Relaxed structures: SnSi3O8

In SnSi3O8, every Si atom was replaced by C or Ge. Each began in the structure of SnSi3O8, and the atoms and the lattice relaxed within its symmetry.

SnGe3O8 (C2), relaxed in PBEsol (VASP):
{"group": "C2", "cell": {"a": 6.954, "b": 6.964, "c": 7.536, "beta": 90.14}, "sites": [["Ge", "2b", 0, 0.1663, 0.5], ["Ge", "4c", 0.1654, 0.5003, 0.2639], ["O", "4c", 0.0172, 0.7024, 0.2339], ["O", "4c", 0.0245, 0.2939, 0.3002], ["O", "4c", 0.2001, 0.0186, 0.5394], ["O", "4c", 0.2203, 0.9903, 0.9442], ["Sn", "2a", 0, 0.8227, 0]]}

SnGe3O8 (C2), held on the lattice of SnSi3O8, relaxed in PBEsol (VASP):
{"group": "C2", "cell": {"a": 7.219, "b": 7.181, "c": 7.238, "beta": 90.4}, "sites": [["Ge", "2b", 0, 0.8308, 0.5], ["Ge", "4c", 0.1704, 0.4995, 0.7363], ["O", "4c", 0.0246, 0.306, 0.7637], ["O", "4c", 0.0339, 0.6997, 0.7018], ["O", "4c", 0.191, 0.9764, 0.4607], ["O", "4c", 0.2124, 0.0144, 0.0509], ["Sn", "2a", 0, 0.1773, 0]]}
